Relaxed structures: CdPbGeO4

In CdPbGeO4, every Cd atom was replaced by Mg, Cu or Zn. Each began in the structure of CdPbGeO4, and the atoms and the lattice relaxed within its symmetry.

CdPbGeO4 (Pmc21), relaxed in LDA (CP2K):
{"group": "Pmc2_1", "cell": {"a": 3.26, "b": 9.738, "c": 5.849}, "sites": [["Cd", "2b", 0.5, 0.4358, 0.0457], ["Ge", "2b", 0.5, 0.0673, 0.0174], ["O", "2a", 0, 0.0376, 0.6238], ["O", "2a", 0, 0.4383, 0.3228], ["O", "2b", 0.5, 0.1877, 0.2729], ["O", "2b", 0.5, 0.3193, 0.7114], ["Pb", "2a", 0, 0.2499, 0.5059]]}

MgPbGeO4 (Pmc21), relaxed in PBEsol (our DFT code):
{"group": "Pmc2_1", "cell": {"a": 3.235, "b": 10.008, "c": 5.573}, "sites": [["Ge", "2b", 0.5, 0.0663, 0.0095], ["Mg", "2b", 0.5, 0.4594, 0.0492], ["O", "2a", 0, 0.036, 0.6216], ["O", "2a", 0, 0.4403, 0.306], ["O", "2b", 0.5, 0.1886, 0.2703], ["O", "2b", 0.5, 0.3437, 0.729], ["Pb", "2a", 0, 0.2553, 0.5145]]}

MgPbGeO4 (Pmc21), relaxed in r2SCAN+rVV10 (our DFT code):
{"group": "Pmc2_1", "cell": {"a": 3.203, "b": 9.946, "c": 5.561}, "sites": [["Ge", "2b", 0.5, 0.0755, 0.0055], ["Mg", "2b", 0.5, 0.4603, 0.0529], ["O", "2a", 0, 0.0282, 0.6012], ["O", "2a", 0, 0.4372, 0.3111], ["O", "2b", 0.5, 0.1876, 0.2777], ["O", "2b", 0.5, 0.3456, 0.73], ["Pb", "2a", 0, 0.2518, 0.5214]]}

MgPbGeO4 (Pmc21), relaxed in HSE06 (our DFT code):
{"group": "Pmc2_1", "cell": {"a": 3.215, "b": 9.903, "c": 5.628}, "sites": [["Ge", "2b", 0.5, 0.0706, 0.0132], ["Mg", "2b", 0.5, 0.4621, 0.0446], ["O", "2a", 0, 0.0359, 0.6109], ["O", "2a", 0, 0.4357, 0.3062], ["O", "2b", 0.5, 0.1832, 0.2891], ["O", "2b", 0.5, 0.3439, 0.72], ["Pb", "2a", 0, 0.252, 0.5161]]}

ZnPbGeO4 (Pmc21), unstable to distortion according to a learned potential, relaxed in PBEsol (our DFT code):
{"group": "Pmc2_1", "cell": {"a": 3.42, "b": 9.331, "c": 5.788}, "sites": [["Ge", "2b", 0.5, 0.0489, 0.0474], ["O", "2a", 0, 0.0398, 0.6678], ["O", "2a", 0, 0.3582, 0.1707], ["O", "2b", 0.5, 0.1404, 0.3761], ["O", "2b", 0.5, 0.3851, 0.6851], ["Pb", "2a", 0, 0.2644, 0.5161], ["Zn", "2b", 0.5, 0.4043, 0.0369]]}

ZnPbGeO4 (Pmc21), unstable to distortion according to a learned potential, relaxed in r2SCAN+rVV10 (our DFT code):
{"group": "Pmc2_1", "cell": {"a": 3.42, "b": 9.012, "c": 5.816}, "sites": [["Ge", "2b", 0.5, 0.0622, 0.0461], ["O", "2a", 0, 0.0303, 0.6558], ["O", "2a", 0, 0.3639, 0.1844], ["O", "2b", 0.5, 0.136, 0.3767], ["O", "2b", 0.5, 0.3817, 0.683], ["Pb", "2a", 0, 0.2596, 0.5185], ["Zn", "2b", 0.5, 0.3964, 0.0356]]}

ZnPbGeO4 (Pmc21), unstable to distortion according to a learned potential, relaxed in HSE06 (our DFT code):
{"group": "Pmc2_1", "cell": {"a": 3.376, "b": 9.113, "c": 5.897}, "sites": [["Ge", "2b", 0.5, 0.0579, 0.045], ["O", "2a", 0, 0.0372, 0.6578], ["O", "2a", 0, 0.367, 0.1928], ["O", "2b", 0.5, 0.1366, 0.3762], ["O", "2b", 0.5, 0.374, 0.6807], ["Pb", "2a", 0, 0.2583, 0.5144], ["Zn", "2b", 0.5, 0.3886, 0.0332]]}

ZnPbGeO4 (Pmc21), unstable to distortion according to a learned potential, relaxed in LDA (CP2K):
{"group": "Pmc2_1", "cell": {"a": 3.373, "b": 8.964, "c": 5.775}, "sites": [["Ge", "2b", 0.5, 0.06, 0.0466], ["O", "2a", 0, 0.0363, 0.667], ["O", "2a", 0, 0.3631, 0.1818], ["O", "2b", 0.5, 0.1387, 0.3774], ["O", "2b", 0.5, 0.3818, 0.6804], ["Pb", "2a", 0, 0.2604, 0.5147], ["Zn", "2b", 0.5, 0.3973, 0.032]]}

MgPbGeO4 (Pmc21), held on the lattice of CdPbGeO4, relaxed in r2SCAN (our DFT code):
{"group": "Pmc2_1", "cell": {"a": 3.295, "b": 9.927, "c": 5.979}, "sites": [["Ge", "2b", 0.5, 0.0688, 0.0408], ["Mg", "2b", 0.5, 0.4781, 0.9796], ["O", "2a", 0, 0.0369, 0.6308], ["O", "2a", 0, 0.436, 0.3222], ["O", "2b", 0.5, 0.1716, 0.3096], ["O", "2b", 0.5, 0.3475, 0.7014], ["Pb", "2a", 0, 0.2489, 0.5156]]}

MgPbGeO4 (Pmc21), held on the lattice of CdPbGeO4, relaxed in PBEsol (our DFT code):
{"group": "Pmc2_1", "cell": {"a": 3.31, "b": 9.966, "c": 5.873}, "sites": [["Ge", "2b", 0.5, 0.0606, 0.0315], ["Mg", "2b", 0.5, 0.4696, 0.013], ["O", "2a", 0, 0.0422, 0.6363], ["O", "2a", 0, 0.4413, 0.3116], ["O", "2b", 0.5, 0.1789, 0.2902], ["O", "2b", 0.5, 0.3456, 0.7084], ["Pb", "2a", 0, 0.2541, 0.509]]}

MgPbGeO4 (Pmc21), held on the lattice of CdPbGeO4, relaxed in r2SCAN+rVV10 (our DFT code):
{"group": "Pmc2_1", "cell": {"a": 3.287, "b": 9.834, "c": 5.943}, "sites": [["Ge", "2b", 0.5, 0.0714, 0.0339], ["Mg", "2b", 0.5, 0.4739, 0.9944], ["O", "2a", 0, 0.0349, 0.6257], ["O", "2a", 0, 0.4382, 0.322], ["O", "2b", 0.5, 0.1749, 0.3034], ["O", "2b", 0.5, 0.346, 0.7052], ["Pb", "2a", 0, 0.2492, 0.5153]]}

MgPbGeO4 (Pmc21), held on the lattice of CdPbGeO4, relaxed in mBEEF (VASP):
{"group": "Pmc2_1", "cell": {"a": 3.309, "b": 10.115, "c": 6.032}, "sites": [["Ge", "2b", 0.5, 0.0618, 0.0554], ["Mg", "2b", 0.5, 0.4864, 0.9528], ["O", "2a", 0, 0.0439, 0.6438], ["O", "2a", 0, 0.4319, 0.3206], ["O", "2b", 0.5, 0.1688, 0.3169], ["O", "2b", 0.5, 0.3512, 0.6952], ["Pb", "2a", 0, 0.2501, 0.5152]]}

MgPbGeO4 (Pmc21), held on the lattice of CdPbGeO4, relaxed in HSE06 (our DFT code):
{"group": "Pmc2_1", "cell": {"a": 3.283, "b": 9.894, "c": 6.009}, "sites": [["Ge", "2b", 0.5, 0.066, 0.0473], ["Mg", "2b", 0.5, 0.4821, 0.9599], ["O", "2a", 0, 0.041, 0.6383], ["O", "2a", 0, 0.4313, 0.3217], ["O", "2b", 0.5, 0.1661, 0.3219], ["O", "2b", 0.5, 0.3476, 0.695], ["Pb", "2a", 0, 0.2479, 0.5159]]}

MgPbGeO4 (Pmc21), held on the lattice of CdPbGeO4, relaxed in LDA (CP2K):
{"group": "Pmc2_1", "cell": {"a": 3.26, "b": 9.738, "c": 5.849}, "sites": [["Ge", "2b", 0.5, 0.0642, 0.0286], ["Mg", "2b", 0.5, 0.4637, 0.0209], ["O", "2a", 0, 0.0427, 0.6352], ["O", "2a", 0, 0.4408, 0.3119], ["O", "2b", 0.5, 0.1799, 0.2926], ["O", "2b", 0.5, 0.3419, 0.704], ["Pb", "2a", 0, 0.2533, 0.5068]]}
